Relaxed structures: PbLaAgS2Se

In PbLaAgS2Se, every Pb atom was replaced by Ca or Sr. Each began in the structure of PbLaAgS2Se, and the atoms and the lattice relaxed within its symmetry.

PbLaAgS2Se (Cmcm), unstable to distortion according to a learned potential, relaxed in HSE06 (VASP):
{"group": "Cmcm", "cell": {"a": 4.153, "b": 13.465, "c": 11.213}, "sites": [["Ag", "4c", 0, 0.4789, 0.75], ["La", "4a", 0, 0, 0], ["Pb", "4c", 0, 0.2295, 0.25], ["S", "8f", 0, 0.3645, 0.5734], ["Se", "4c", 0, 0.1028, 0.75]]}

PbLaAgS2Se (Cmcm), unstable to distortion according to a learned potential, relaxed in PBEsol (Quantum ESPRESSO):
{"group": "Cmcm", "cell": {"a": 4.104, "b": 13.23, "c": 11.024}, "sites": [["Ag", "4c", 0, 0.4751, 0.75], ["La", "4a", 0, 0, 0], ["Pb", "4c", 0, 0.2279, 0.25], ["S", "8f", 0, 0.3606, 0.5714], ["Se", "4c", 0, 0.1002, 0.75]]}

PbLaAgS2Se (Cmcm), unstable to distortion according to a learned potential, relaxed in r2SCAN (VASP):
{"group": "Cmcm", "cell": {"a": 4.16, "b": 13.416, "c": 11.223}, "sites": [["Ag", "4c", 0, 0.4756, 0.75], ["La", "4a", 0, 0, 0], ["Pb", "4c", 0, 0.2306, 0.25], ["S", "8f", 0, 0.3628, 0.5722], ["Se", "4c", 0, 0.1006, 0.75]]}

CaLaAgS2Se (Cmcm), relaxed in PBEsol (Quantum ESPRESSO):
{"group": "Cmcm", "cell": {"a": 4.024, "b": 13.093, "c": 10.99}, "sites": [["Ag", "4c", 0, 0.4817, 0.75], ["Ca", "4c", 0, 0.2282, 0.25], ["La", "4a", 0, 0, 0], ["S", "8f", 0, 0.3587, 0.5791], ["Se", "4c", 0, 0.108, 0.75]]}

CaLaAgS2Se (Cmcm), relaxed in r2SCAN (VASP):
{"group": "Cmcm", "cell": {"a": 4.072, "b": 13.32, "c": 11.167}, "sites": [["Ag", "4c", 0, 0.4831, 0.75], ["Ca", "4c", 0, 0.2284, 0.25], ["La", "4a", 0, 0, 0], ["S", "8f", 0, 0.361, 0.5799], ["Se", "4c", 0, 0.1085, 0.75]]}

SrLaAgS2Se (Cmcm), unstable to distortion according to a learned potential, relaxed in PBEsol (Quantum ESPRESSO):
{"group": "Cmcm", "cell": {"a": 4.125, "b": 13.436, "c": 10.956}, "sites": [["Ag", "4c", 0, 0.4788, 0.75], ["La", "4a", 0, 0, 0], ["S", "8f", 0, 0.3627, 0.5733], ["Se", "4c", 0, 0.0985, 0.75], ["Sr", "4c", 0, 0.2336, 0.25]]}

SrLaAgS2Se (Cmcm), unstable to distortion according to a learned potential, relaxed in r2SCAN (VASP):
{"group": "Cmcm", "cell": {"a": 4.178, "b": 13.66, "c": 11.121}, "sites": [["Ag", "4c", 0, 0.4793, 0.75], ["La", "4a", 0, 0, 0], ["S", "8f", 0, 0.3644, 0.5735], ["Se", "4c", 0, 0.0985, 0.75], ["Sr", "4c", 0, 0.234, 0.25]]}

CaLaAgS2Se (Cmcm), held on the lattice of PbLaAgS2Se, relaxed in HSE06 (VASP):
{"group": "Cmcm", "cell": {"a": 4.153, "b": 13.466, "c": 11.213}, "sites": [["Ag", "4c", 0, 0.4897, 0.75], ["Ca", "4c", 0, 0.2262, 0.25], ["La", "4a", 0, 0, 0], ["S", "8f", 0, 0.3663, 0.5815], ["Se", "4c", 0, 0.1112, 0.75]]}

CaLaAgS2Se (Cmcm), held on the lattice of PbLaAgS2Se, relaxed in PBEsol (Quantum ESPRESSO):
{"group": "Cmcm", "cell": {"a": 4.104, "b": 13.231, "c": 11.024}, "sites": [["Ag", "4c", 0, 0.4864, 0.75], ["Ca", "4c", 0, 0.2268, 0.25], ["La", "4a", 0, 0, 0], ["S", "8f", 0, 0.3625, 0.5806], ["Se", "4c", 0, 0.1094, 0.75]]}

CaLaAgS2Se (Cmcm), held on the lattice of PbLaAgS2Se, relaxed in r2SCAN (VASP):
{"group": "Cmcm", "cell": {"a": 4.161, "b": 13.415, "c": 11.224}, "sites": [["Ag", "4c", 0, 0.4875, 0.75], ["Ca", "4c", 0, 0.2274, 0.25], ["La", "4a", 0, 0, 0], ["S", "8f", 0, 0.3645, 0.5811], ["Se", "4c", 0, 0.1098, 0.75]]}
